Relaxed structures: HfCuGeSi

Films of HfCuGeSi were cut with (100) or (101) faces. Each has the bulk's composition, and bare surfaces. Indices refer to the conventional cell of the ordered crystal (P4/nmm). The in-plane lattice was held at the bulk's, and all atoms relaxed.

The (100) surface of HfCuGeSi (P4/nmm), 11.1 Å film, relaxed in r2SCAN (VASP):
24
Lattice="3.7251 0 0 0 8.9794 0 0 0 22.2912" pbc="T T F"
Ge 0 4.405 6.429
Si 1.863 7.889 6.447
Cu 0 0.146 6.575
Hf 1.863 2.248 6.637
Ge 1.863 4.496 8.211
Hf 0 6.655 8.198
Si 0 1.608 8.425
Cu 1.863 0.073 8.504
Ge 0 4.498 10.211
Si 1.863 7.42 10.159
Cu 0 0.015 10.271
Hf 1.863 2.346 10.286
Hf 0 6.634 12.005
Cu 1.863 8.965 12.02
Si 0 1.559 12.132
Ge 1.863 4.482 12.08
Cu 0 8.907 13.787
Si 1.863 7.371 13.866
Hf 1.863 2.325 14.093
Ge 0 4.484 14.08
Hf 0 6.731 15.654
Cu 1.863 8.834 15.716
Si 0 1.091 15.845
Ge 1.863 4.575 15.862

The (100) surface of HfCuGeSi (P4/nmm), 11.1 Å film, relaxed in PBEsol (GPAW):
24
Lattice="3.7249 0 0 0 8.8936 0 0 0 22.2912" pbc="T T F"
Ge 0 4.37 6.425
Si 1.862 7.738 6.453
Cu 0 0.127 6.556
Hf 1.862 2.215 6.61
Ge 1.862 4.442 8.233
Hf 0 6.592 8.221
Si 0 1.62 8.411
Cu 1.862 0.064 8.491
Ge 0 4.455 10.205
Si 1.862 7.323 10.164
Cu 0 0.01 10.265
Hf 1.862 2.317 10.277
Hf 0 6.577 12.014
Cu 1.862 8.884 12.026
Si 0 1.571 12.127
Ge 1.862 4.439 12.087
Cu 0 8.83 13.801
Si 1.862 7.273 13.88
Hf 1.862 2.302 14.071
Ge 0 4.452 14.059
Hf 0 6.679 15.681
Cu 1.862 8.767 15.735
Si 0 1.155 15.838
Ge 1.862 4.524 15.866

The (101) surface of HfCuGeSi (P4/nmm), 10.3 Å film, relaxed in r2SCAN (VASP):
24
Lattice="9.7214 0 0 0 3.7251 0 0 0 22.7376" pbc="T T F"
Si 7.896 0 6.616
Ge 3.988 0 6.906
Cu 9.031 1.863 7.106
Hf 6.177 1.863 7.904
Hf 1.395 0 8.029
Ge 3.456 1.863 8.602
Cu 8.251 0 8.952
Si 9.668 1.863 9.371
Si 6.084 0 9.891
Ge 2.671 0 10.504
Cu 7.538 1.863 10.556
Hf 4.656 1.863 11.316
Hf 9.712 0 11.421
Cu 6.829 0 12.182
Ge 1.975 1.863 12.234
Si 8.284 1.863 12.846
Si 4.699 0 13.367
Cu 6.117 1.863 13.785
Ge 1.19 0 14.136
Hf 3.251 1.863 14.709
Hf 8.191 0 14.834
Cu 5.336 0 15.632
Ge 0.658 1.863 15.832
Si 6.472 1.863 16.122

The (101) surface of HfCuGeSi (P4/nmm), 10.3 Å film, relaxed in PBEsol (GPAW):
24
Lattice="9.6421 0 0 0 3.7249 0 0 0 22.7376" pbc="T T F"
Si 7.847 0 6.613
Ge 4.01 0 6.92
Cu 9.011 1.862 7.111
Hf 6.161 1.862 7.897
Hf 1.39 0 7.999
Ge 3.443 1.862 8.625
Cu 8.207 0 8.952
Si 0.008 1.862 9.399
Si 6.02 0 9.877
Ge 2.658 0 10.491
Cu 7.482 1.862 10.555
Hf 4.624 1.862 11.317
Hf 9.626 0 11.421
Cu 6.768 0 12.183
Ge 1.95 1.862 12.247
Si 8.231 1.862 12.86
Si 4.601 0 13.339
Cu 6.044 1.862 13.786
Ge 1.165 0 14.112
Hf 3.218 1.862 14.739
Hf 8.09 0 14.84
Cu 5.239 0 15.626
Ge 0.599 1.862 15.818
Si 6.403 1.862 16.125
